Monoclinic VTiGe4 from first principles

This crystal was built from VMoGe4 (C2/m) by replacing Mo by Ti.

How was it computed?
We optimised the atoms and lattice with plane-wave r2SCAN, keeping the symmetry. For comparison we relaxed it with the hybrid HSE06, PBEsol and the machine-learned potential PET-OMAD-S.

Computing times, on virtual CPUs of a shared AMD EPYC server
Method | k-points | One run
r2SCAN | 12×12×6 | 83 s on 1 CPU
PBEsol | 12×12×6 | 63 s on 1 CPU
r2SCAN+SOC | 12×12×6 | 87 s on 2 CPUs
HSE06 | 10×10×5 | 48 s on 6 CPUs
PET-OMAD-S | n/a | under 1 s on 1 CPU
One run is the wall time to compute the 6-atom cell from scratch, at fixed geometry with those k-points, plus any analysis of its bands, orbitals and charges, which differs between methods.

HSE06 tends to make a metal's bands too wide and its moments too large, so a GGA is often nearer to measurement. The density of states is a broadened average over interpolated bands, and can be 20% or more from the value at the Fermi level itself.

What does the calculation predict?
Property | r2SCAN | HSE06 | PBEsol | PET-OMAD-S
Formation energy (eV/atom) | −0.150 | −0.187 | −0.293 | −0.293
Volume per atom (Å³) | 15.26 | 15.08 | 14.99 | 14.98
Bulk modulus (GPa) | n/a | n/a | 132 | 124
Density of states at E_F (states/eV per atom) | 0.52 | 0.39 | 0.56 | n/a
Shear modulus (GPa) | n/a | n/a | 91 | 70
Debye temperature from elasticity (K) | n/a | n/a | 477 | 420
Highest phonon at Γ (cm⁻¹) | 260 | 265 | 263 | 264

It has no band gap in r2SCAN, and the states at the Fermi level are mainly V d, Ti d and Ge p. It has none in HSE06 either.

What is known of its stability?
At 0 K, r2SCAN finds no imaginary vibration at the zone centre.

Where are the atoms?
The crystal is monoclinic (C2/m). Its primitive cell in fractional coordinates:
a, b, c = 4.779, 4.779, 6.666 Å; α, β, γ = 110.22°, 110.22°, 40.31°
V 0 0 0
Ge 0.3376 0.3376 0.162
Ge 0.6624 0.6624 0.838
Ge 0.3412 0.3412 0.6808
Ge 0.6588 0.6588 0.3192
Ti 0 0 0.5